Crystal record: Sr2MgZn (P4mm)

This crystal was derived from Sr2MgAg (P4mm) by replacing Ag by Zn.

How was it computed?
r2SCAN: meta-GGA DFT, gave the structure
PBEsol: plane-wave DFT, relaxed for itself

Computing times, on virtual CPUs of a shared AMD EPYC server
Method | k-points | One run
r2SCAN | 10×10×4 | 45 s on 1 CPU
PBEsol | 10×10×4 | 22 s on 1 CPU
r2SCAN+SOC | 10×10×4 | 91 s on 2 CPUs
HSE06 | 8×8×3 | 95 s on 2 CPUs
One run is the wall time to compute the 4-atom cell from scratch, at fixed geometry with those k-points, plus any analysis of its bands, orbitals and charges, which differs between methods.

The plasma energy is the unscreened one, from the bands' slopes on the Fermi surface, which was sampled on a fine grid of its own, and not on the k-mesh. It is not the plasmon's energy, which is shifted by transitions between bands. Among metals that have been measured, Drude fits to optical data mostly come within 10% of such values for simple and noble metals. They are up to about 40% lower for transition metals and their compounds, and lower still for strongly correlated ones. The mean over directions is a root mean square. The resistivity is only the part that phonons cause in a perfect, ordered crystal, by the Boltzmann equation with harmonic phonons and no thermal expansion. In tests, half of 74 compounds measured 1.1 to 2 times r2SCAN's value, or 1.2 to 2.1 times PBEsol's, in part from their defects. A quarter measured more, carbides often several times as much, and a few about a third less than was computed. The mean over directions is the inverse of the mean conductivity, and is near a polycrystal's value.

Where are the atoms?
data_Sr2MgZn
_symmetry_space_group_name_H-M 'P4mm'
_symmetry_Int_Tables_number 99
_cell_length_a 3.793
_cell_length_b 3.793
_cell_length_c 9.383
_cell_angle_alpha 90
_cell_angle_beta 90
_cell_angle_gamma 90
loop_
_atom_site_label
_atom_site_fract_x
_atom_site_fract_y
_atom_site_fract_z
Mg1 0 0 0.631
Sr1 0 0 0.9939
Sr2 0.5 0.5 0.3703
Zn1 0.5 0.5 0.7699

What is known of its stability?
At 0 K, r2SCAN finds an imaginary vibration in a supercell of 128 atoms, which may only come from too few k-points, though PBEsol finds no imaginary vibration in a supercell of 128 atoms.

What does the calculation predict?
Method | Formation energy (eV/atom) | Volume per atom (Å³) | Resistivity from phonons at 300 K (mean over directions), in μΩ cm | Drude plasma energy (mean over directions), in eV
r2SCAN | −0.027 | 33.75 | n/a | 3.84
PBEsol | −0.028 | 32.44 | 38.5 | 3.67

It has no band gap in r2SCAN. It has none in HSE06 either.